Crystal record: CdZrN2 (I41/amd)

This crystal was modelled from MgZrN2 (I41/amd) by replacing Mg by Cd.

Method
PBEsol: plane-wave DFT (VASP), gave the structure
HSE06: hybrid DFT (VASP), at the PBEsol geometry
PET-MAD-S 1.6: machine-learned potential, relaxed for itself
r2SCAN: meta-GGA DFT (VASP), relaxed for itself

Computing times, on virtual CPUs of a shared AMD EPYC server
Method | k-points | One run
PBEsol (VASP) | 8×8×8 | 3.3 min on 1 CPU
r2SCAN (VASP) | 8×8×8 | 2.5 min on 4 CPUs
HSEsol (VASP) | 4×4×4 | 28 min on 16 CPUs
HSE06 (VASP) | 4×4×4 | 28 min on 16 CPUs
PET-MAD-S 1.6 | n/a | under 1 s on 1 CPU
One run is the wall time to compute the 8-atom cell from scratch, at fixed geometry with those k-points, plus any analysis of its bands, orbitals and charges, which differs between methods. Semilocal runs correct the energies, forces and stresses of HSEsol (VASP) and HSE06 (VASP) for a coarse k-mesh, and a single run's time leaves them out.

The HSE06 k-mesh is coarse, which can put its gap about 0.1 eV off. A review of the runs doubts the harmonic-mean electron mass from HSE06 (VASP), as the result may have an error that comes from the set-up or the analysis.

Structure
{"space_group": "I41/amd (No. 141, origin choice 1)", "abc_angstrom": [4.53, 4.53, 9.942], "angles": [90, 90, 90], "sites": [["N", "8e", 0, 0, 0.2216], ["Cd", "4b", 0, 0, 0.5], ["Zr", "4a", 0, 0, 0]]}

Zr has 6 N at 2.20 to 2.28 Å; Cd has 4 N at 2.28 Å.

Properties
Property | PBEsol | HSE06 | PET-MAD-S 1.6 | r2SCAN
Band gap (eV) | 0.57 | 1.58 | n/a | 0.94
Formation energy (eV/atom) | −0.794 | n/a | −0.922 | −0.910
Volume per atom (Å³) | 12.75 | n/a | 12.96 | 13.00
Bulk modulus (GPa) | 182 | n/a | 174 | 182
Harmonic-mean electron mass (m_e) | 0.216 | 0.325 | n/a | 0.232
Harmonic-mean hole mass (m_e) | 0.57 | 0.53 | n/a | 0.58
Long-wavelength refractive index | 3.28 | n/a | n/a | n/a
Shear modulus (GPa) | 84 | n/a | 85 | 89
Debye temperature from elasticity (K) | 475 | n/a | 479 | 491
Highest TO phonon at Γ (cm⁻¹) | 505 | n/a | 511 | 517

In PBEsol the gap is indirect; the valence edge is mainly N p and Cd d; the conduction edge is mainly Cd s and N s.

Stability
At 0 K, PBEsol finds it unstable, with imaginary vibration at the zone centre (down to 58i cm⁻¹).